Relaxed structures: NbCoAl5

One point defect at a time was put into NbCoAl5: Al vacancy (11-fold site); Co-on-Al antisite (11-fold site); Nb vacancy. The perfect cell has 28 atoms. Its lattice was held, and the atoms relaxed.

A neutral Al vacancy (11-fold site) in NbCoAl5 (P4/mmm), 28-atom cell, relaxed in r2SCAN:
27
Lattice="0 8.0723 0 -8.0723 0 0 4.0361 4.0361 6.528" pbc="T T T"
Al -6.112 2.018 0.041
Al -1.96 2.018 0.041
Nb -4.036 4.092 0.007
Nb -4.036 8.017 0.007
Al -4.036 2.018 1.943
Al -6.107 3.96 1.986
Al -1.965 3.96 1.986
Al -4.036 6.054 1.991
Al 0 6.054 1.98
Al -6.107 8.149 1.986
Al -1.965 8.149 1.986
Co -4.036 4.034 3.255
Co 0 4.127 3.316
Co 0 7.982 3.316
Co -4.036 8.074 3.255
Al 0 10.09 4.277
Al -4.036 10.09 4.532
Al -2.013 4.053 4.557
Al 2.013 4.053 4.557
Al -4.036 6.054 4.59
Al 0 6.054 4.623
Al -2.013 8.055 4.557
Al 2.013 8.055 4.557
Nb -4.036 8.135 6.524
Al -2 10.09 6.516
Al 2 10.09 6.516
Nb -4.036 12.046 6.524

A neutral Al vacancy (11-fold site) in NbCoAl5 (P4/mmm), 28-atom cell, relaxed in PBEsol:
27
Lattice="0 8.058 0 -8.058 0 0 4.029 4.029 6.5139" pbc="T T T"
Al -6.111 2.014 0.049
Al -1.947 2.014 0.049
Nb -4.029 4.096 0.005
Nb -4.029 7.991 0.005
Al -4.029 2.014 1.925
Al -6.099 3.946 1.979
Al -1.959 3.946 1.979
Al -4.029 6.043 1.984
Al 0 6.043 1.973
Al -6.099 8.141 1.979
Al -1.959 8.141 1.979
Co -4.029 4.027 3.247
Co -4.029 8.06 3.247
Co 0 4.124 3.311
Co 0 7.962 3.311
Al 0 10.072 4.243
Al -4.029 10.072 4.52
Al -2.011 4.052 4.555
Al 2.011 4.052 4.555
Al -4.029 6.043 4.585
Al 0 6.043 4.632
Al -2.011 8.035 4.555
Al 2.011 8.035 4.555
Nb -4.029 8.129 6.507
Al -1.996 10.072 6.501
Al 1.996 10.072 6.501
Nb -4.029 12.016 6.507

A neutral Co-on-Al antisite (11-fold site) in NbCoAl5 (P4/mmm), 28-atom cell, relaxed in r2SCAN:
28
Lattice="0 8.0723 0 -8.0723 0 0 4.0361 4.0361 6.528" pbc="T T T"
Nb -4.036 4.082 0.027
Nb 0 4.159 0.004
Al -6.028 6.054 -0.001
Al -2.045 6.054 -0.001
Nb 0 7.949 0.004
Nb -4.036 8.027 0.027
Al -6.165 2.018 0.052
Al -1.907 2.018 0.052
Co 0 2.018 1.615
Al -4.036 2.018 1.931
Al -6.138 3.848 2.011
Al -1.935 3.848 2.011
Al -4.036 6.054 1.999
Al 0 6.054 2.026
Al -6.138 8.26 2.011
Al -1.935 8.26 2.011
Co -4.036 4.025 3.249
Co -4.036 8.083 3.249
Co 0 4.107 3.333
Co 0 8.001 3.333
Al 0 10.09 4.255
Al -4.036 10.09 4.524
Al -2.028 4.082 4.583
Al 2.028 4.082 4.583
Al -4.036 6.054 4.588
Al 0 6.054 4.639
Al -2.028 8.026 4.583
Al 2.028 8.026 4.583

A neutral Co-on-Al antisite (11-fold site) in NbCoAl5 (P4/mmm), 28-atom cell, relaxed in PBEsol:
28
Lattice="0 8.058 0 -8.058 0 0 4.029 4.029 6.5139" pbc="T T T"
Al -6.151 2.014 0.046
Al -1.907 2.014 0.046
Nb -4.029 4.082 0.025
Nb 0 4.15 0.01
Al -6.018 6.043 0.003
Al -2.04 6.043 0.003
Nb 0 7.937 0.01
Nb -4.029 8.005 0.025
Co 0 2.014 1.601
Al -4.029 2.014 1.915
Al -6.127 3.839 2.004
Al -1.931 3.839 2.004
Al -4.029 6.043 1.992
Al 0 6.043 2.018
Al -6.127 8.248 2.004
Al -1.931 8.248 2.004
Co -4.029 4.017 3.24
Co -4.029 8.07 3.24
Co 0 4.102 3.327
Co 0 7.985 3.327
Al 0 10.072 4.241
Al -4.029 10.072 4.516
Al -2.025 4.076 4.579
Al 2.025 4.076 4.579
Al -4.029 6.043 4.582
Al 0 6.043 4.639
Al -2.025 8.011 4.579
Al 2.025 8.011 4.579

A neutral Nb vacancy in NbCoAl5 (P4/mmm), 28-atom cell, relaxed in r2SCAN:
{"group": "I4/mmm", "cell": {"a": 8.072, "c": 13.056}, "sites": [["Al", "8h", 0.2457, 0.2457, 0], ["Al", "16n", 0, 0.2457, 0.1492], ["Al", "16n", 0, 0.2535, 0.3491], ["Co", "4d", 0, 0.5, 0.25], ["Co", "4e", 0, 0, 0.2549], ["Nb", "2b", 0, 0, 0.5], ["Nb", "4c", 0, 0.5, 0]]}

A neutral Nb vacancy in NbCoAl5 (P4/mmm), 28-atom cell, relaxed in PBEsol:
{"group": "I4/mmm", "cell": {"a": 8.058, "c": 13.028}, "sites": [["Al", "8h", 0.2457, 0.2457, 0], ["Al", "16n", 0, 0.2458, 0.1489], ["Al", "16n", 0, 0.2534, 0.3494], ["Co", "4d", 0, 0.5, 0.25], ["Co", "4e", 0, 0, 0.2551], ["Nb", "2b", 0, 0, 0.5], ["Nb", "4c", 0, 0.5, 0]]}
